Tetragonal TiNi4Al5 from first principles

TiNi4Al5 was derived from CoNi4Al5 (P4/mmm) by replacing Co by Ti.

The geometry is from r2SCAN (our DFT code, 500 eV cutoff) under symmetry constraints. Values from the hybrid HSE06 (our DFT code) and PBEsol (our DFT code) follow a separate relaxation.

Computing times, on virtual CPUs of a shared AMD EPYC server
Method | k-points | One run
r2SCAN (our DFT code) | 11×11×2 | 22 s on 1 CPU
PBEsol (our DFT code) | 11×11×2 | 28 s on 1 CPU
rSCAN (VASP) | 11×11×2 | not given
OFR2 (VASP) | 11×11×2 | not given
HSE06 (our DFT code) | 10×10×2 | 38 s on 4 CPUs
One run is the wall time to compute the 10-atom cell from scratch, at fixed geometry with those k-points, plus any analysis of its bands, orbitals and charges, which differs between methods.

The properties listed below are for a state with no moment on Ni. The resistivity is only the part that phonons cause in a perfect, ordered crystal, by the Boltzmann equation with harmonic phonons and no thermal expansion. In tests, half of 74 compounds measured 1.1 to 2 times r2SCAN's value, or 1.2 to 2.1 times PBEsol's, in part from their defects. A quarter measured more, carbides often several times as much, and a few about a third less than was computed. The mean over directions is the inverse of the mean conductivity, and is near a polycrystal's value. HSE06 tends to make a metal's bands too wide and its moments too large, so a GGA is often nearer to measurement.

Method | Formation energy (eV/atom) | Volume per atom (Å³) | Resistivity from phonons at 300 K (mean over directions), in μΩ cm | Bulk modulus (GPa)
r2SCAN | −0.639 | 12.59 | 12.9 | n/a
HSE06 | −0.678 | 12.59 | n/a | n/a
PBEsol | −0.627 | 12.53 | 13.0 | 157

It has no band gap in r2SCAN, and the states at the Fermi level are mainly Ni d, Al p and Ti d. It has none in HSE06 either. The force field EAM has no result, as it relaxes the crystal to another structure.

At 0 K, r2SCAN finds no imaginary vibration in a supercell of 500 atoms.

The crystal is tetragonal (P4/mmm). Its primitive cell in extended XYZ format, in Å:
10
Lattice="2.8598 0 0 0 2.8598 0 0 0 15.3898" pbc="T T T"
Al 1.43 1.43 7.695
Al 1.43 1.43 1.967
Al 1.43 1.43 13.422
Al 1.43 1.43 4.834
Al 1.43 1.43 10.556
Ti 0 0 0
Ni 0 0 3.405
Ni 0 0 11.984
Ni 0 0 6.265
Ni 0 0 9.124